Monoclinic Ti4CoNi3Si4 from first principles

The starting structure is that of TiNiSi (Pnma), with 1/4 of the Ni replaced by Co in one ordered arrangement.

How was it computed?
The geometry is from PBE (VASP, 450 eV cutoff) under symmetry constraints. Single-point runs followed with SCAN (VASP). Values from the machine-learned potential MACE-MPA-0 follow a separate relaxation.

Computing times, on virtual CPUs of a shared server
Method | k-points | One run
PBE (VASP) | 5×9×5 | 2.6 min on 4 CPUs
SCAN (VASP) | 5×9×5 | 4.3 min on 8 CPUs
MACE-MPA-0 | n/a | under 1 s on 1 CPU
One run is the wall time to compute the 12-atom cell from scratch, at fixed geometry with those k-points, plus any analysis of its bands, orbitals and charges, which differs between methods.

The density of states is a broadened average over interpolated bands, and can be 20% or more from the value at the Fermi level itself. The properties listed below are for a state with no moment on Co or Ni.

Where are the atoms?
Monoclinic, Pm (No. 6), with a = 6.154 Å, b = 3.661 Å, c = 7.014 Å, β = 90.3°
Si 1b (0.231, 1/2, 0.617), 1a (0.769, 0, 0.379), 1b (0.733, 1/2, 0.880), 1a (0.268, 0, 0.123)
Ti 1b (0.981, 1/2, 0.185), 1a (0.023, 0, 0.816), 1b (0.476, 1/2, 0.320), 1a (0.522, 0, 0.680)
Co 1a (0.141, 0, 0.439)
Ni 1b (0.855, 1/2, 0.562), 1b (0.356, 1/2, 0.938), 1a (0.643, 0, 0.061)

What is known of its stability?
At 0 K, MACE-MPA-0 finds no imaginary vibration in a supercell of 24 atoms.

What does the calculation predict?
Formation energy (eV/atom): PBE gives −0.835, MACE-MPA-0 gives −0.849
Volume per atom (Å³): PBE gives 13.17, MACE-MPA-0 gives 13.22
Bulk modulus (GPa): MACE-MPA-0 gives 168
Density of states within 0.4 eV of E_F (states/eV per atom): PBE gives 0.64, SCAN gives 0.57

It has no band gap in PBE, and the states at the Fermi level are mainly Ti d and Ni d.